Relaxed structures: La4AuBr5

Films of La4AuBr5 with (010) faces were cut to different thicknesses. Each has the bulk's composition, and bare surfaces. Indices refer to the conventional cell of the ordered crystal (C2/m). The in-plane lattice was held at the bulk's, and all atoms relaxed.

La4AuBr5 (C2/m), relaxed in PBEsol:
{"group": "C2/m", "cell": {"a": 18.524, "b": 4.063, "c": 8.92, "beta": 103.0}, "sites": [["Au", "2a", 0, 0, 0], ["Br", "2c", 0, 0, 0.5], ["Br", "4i", 0.1616, 0.5, 0.805], ["Br", "4i", 0.1738, 0.5, 0.3229], ["La", "4i", 0.0079, 0.5, 0.2356], ["La", "4i", 0.171, 0, 0.0673]]}

The (010) surface of La4AuBr5 (C2/m), 4.1 Å film, relaxed in r2SCAN:
20
Lattice="8.9632 -0.132 0 -4.4568 18.5252 0 0 0 15.0321" pbc="T T F"
Br 6.473 2.909 6.115
Br 2.279 3.003 6.102
Br 2.253 9.197 6.063
Br 2.227 15.391 6.102
Br -1.967 15.484 6.115
La 2.602 0.047 6.693
La 1.905 18.346 6.693
La 6.802 6.204 7.203
La -2.296 12.189 7.203
Au -2.228 9.263 7.39
Au 0 0 7.642
La -0.068 2.926 7.829
La 4.574 15.467 7.829
La 4.133 9.083 8.34
La 0.373 9.31 8.34
Br 4.456 6.128 8.931
Br 0.261 6.221 8.917
Br 4.245 12.172 8.917
Br 0.051 12.265 8.931
Br 4.482 -0.066 8.969

The (010) surface of La4AuBr5 (C2/m), 4.1 Å film, relaxed in PBEsol:
20
Lattice="8.9193 -0.0006 0 -4.1703 18.0501 0 0 0 15.0321" pbc="T T F"
Br 2.375 9.025 5.802
Br 2.268 2.816 6.087
Br 2.481 15.233 6.087
Br 6.477 3.013 6.231
Br -1.728 15.037 6.231
La 6.276 0.012 6.947
La -1.527 18.037 6.947
La 6.828 6.105 7.165
Au -2.085 9.025 7.24
La -2.079 11.945 7.165
Au 0 0 7.792
La 0.006 2.92 7.867
La 4.743 15.13 7.867
La 0.558 9.012 8.085
La 4.191 9.037 8.085
Br 0.357 6.012 8.801
Br 4.392 12.038 8.801
Br 4.566 6.208 8.945
Br 0.183 11.841 8.945
Br 4.46 0 9.23

The (010) surface of La4AuBr5 (C2/m), 6.1 Å film, relaxed in r2SCAN:
30
Lattice="8.9632 -0.132 0 -4.4568 18.5252 0 0 0 17.0642" pbc="T T F"
Br 2.089 2.835 6.207
Br 2.418 15.558 6.207
Br 6.948 3.022 6.284
Br 2.253 9.197 6.289
Br -2.441 15.372 6.284
La 6.735 -0.043 6.632
La -2.229 18.436 6.632
La 7.131 6.169 6.798
La -2.624 12.224 6.798
Au -2.228 9.263 7.1
Br 4.482 -0.066 8.532
Au 0 0 8.532
La 0.14 3.108 8.532
Br 4.68 5.686 8.532
Br 0.7 6.445 8.532
La 4.196 8.68 8.532
La 0.31 9.713 8.532
Br 3.806 11.948 8.532
Br -0.173 12.707 8.532
La 4.366 15.285 8.532
Au -2.228 9.263 9.964
La 7.131 6.169 10.266
La -2.624 12.224 10.266
La 6.735 -0.043 10.433
La -2.229 18.436 10.433
Br 6.948 3.022 10.78
Br 2.253 9.197 10.776
Br -2.441 15.372 10.78
Br 2.089 2.835 10.857
Br 2.418 15.558 10.857

The (010) surface of La4AuBr5 (C2/m), 6.1 Å film, relaxed in PBEsol:
30
Lattice="8.9193 -0.0006 0 -4.1703 18.0501 0 0 0 17.0642" pbc="T T F"
Br 2.028 2.774 6.184
Br 2.721 15.276 6.184
Br 6.926 3.087 6.347
Br 2.375 9.025 6.32
Br -2.177 14.963 6.347
La 6.7 0.09 6.67
La -1.951 17.96 6.67
La 7.229 6.138 6.796
La -2.48 11.911 6.796
Au -2.085 9.025 7.115
Au 0 0 8.532
Br 4.46 0 8.532
La 0.169 3.071 8.532
Br 4.851 5.627 8.532
Br 0.757 6.299 8.532
La 4.303 8.564 8.532
La 0.446 9.485 8.532
Br 3.992 11.751 8.532
Br -0.102 12.423 8.532
La 4.58 14.978 8.532
Au -2.085 9.025 9.95
La 7.229 6.138 10.269
La -2.48 11.911 10.269
La 6.7 0.09 10.395
La -1.951 17.96 10.395
Br 6.926 3.087 10.717
Br 2.375 9.025 10.744
Br -2.177 14.963 10.717
Br 2.028 2.774 10.88
Br 2.721 15.276 10.88

The (010) surface of La4AuBr5 (C2/m), 8.1 Å film, relaxed in r2SCAN:
40
Lattice="8.9632 -0.132 0 -4.4568 18.5252 0 0 0 19.0963" pbc="T T F"
Au -2.228 9.263 6.136
Br 6.728 2.768 6.31
Br 1.86 2.992 6.323
Br 2.646 15.401 6.323
Br -2.222 15.625 6.31
Br 2.253 9.197 6.506
La 2.211 0.134 6.782
La 6.854 5.832 6.761
La -2.347 12.561 6.761
La 2.296 18.26 6.782
La 4.76 9.069 8.249
La -0.253 9.324 8.249
Br 0.393 6.239 8.32
Br 4.114 12.154 8.32
Br 4.426 5.975 8.353
Br 0.081 12.418 8.353
Au 0 0 8.545
La -0.17 3.133 8.716
La 4.676 15.261 8.716
Br 4.482 -0.066 8.762
Br 2.253 9.197 10.335
La 6.904 5.998 10.38
La -2.398 12.395 10.38
Au -2.228 9.263 10.551
Br 2.309 3.156 10.743
Br 2.197 15.237 10.743
La 1.975 0.061 10.848
Br 6.342 2.892 10.777
Br -1.836 15.502 10.777
La 2.531 18.332 10.848
La -0.119 3.298 12.335
La 4.524 8.997 12.315
La -0.018 9.396 12.315
La 4.625 15.095 12.335
Br 4.482 -0.066 12.591
Br 4.875 6.138 12.773
Br 0.007 6.362 12.787
Br 4.5 12.031 12.787
Br -0.368 12.255 12.773
Au 0 0 12.961

The (010) surface of La4AuBr5 (C2/m), 8.1 Å film, relaxed in PBEsol:
40
Lattice="8.9193 -0.0006 0 -4.1703 18.0501 0 0 0 19.0963" pbc="T T F"
Br 1.679 2.914 6.204
Br 3.07 15.135 6.204
Au -2.085 9.025 6.253
Br 6.585 2.826 6.43
Br -1.836 15.223 6.43
Br 2.375 9.025 6.594
La 2.223 0.153 6.809
La 7.06 5.808 6.818
La -2.311 12.241 6.818
La 2.526 17.896 6.809
La 4.839 8.899 8.31
La -0.09 9.15 8.31
Br 4.628 5.866 8.371
Br 0.122 12.184 8.371
Au 0 0 8.548
Br 0.52 6.089 8.484
Br 4.229 11.96 8.484
La -0.179 3.072 8.676
La 4.928 14.978 8.676
Br 4.46 0 8.763
Br 2.375 9.025 10.333
La 7.013 5.953 10.421
La -2.264 12.097 10.421
Au -2.085 9.025 10.548
Br 6.314 2.935 10.613
Br -1.565 15.114 10.613
Br 2.207 3.159 10.726
Br 2.542 14.891 10.726
La 1.995 0.125 10.786
La 2.754 17.924 10.786
La -0.225 3.216 12.278
La 4.611 8.871 12.287
La 0.138 9.178 12.287
La 4.974 14.833 12.278
Br 4.46 0 12.502
Br 0.249 6.198 12.666
Br 4.5 11.851 12.666
Au 0 0 12.843
Br 5.155 6.11 12.892
Br -0.406 11.939 12.892
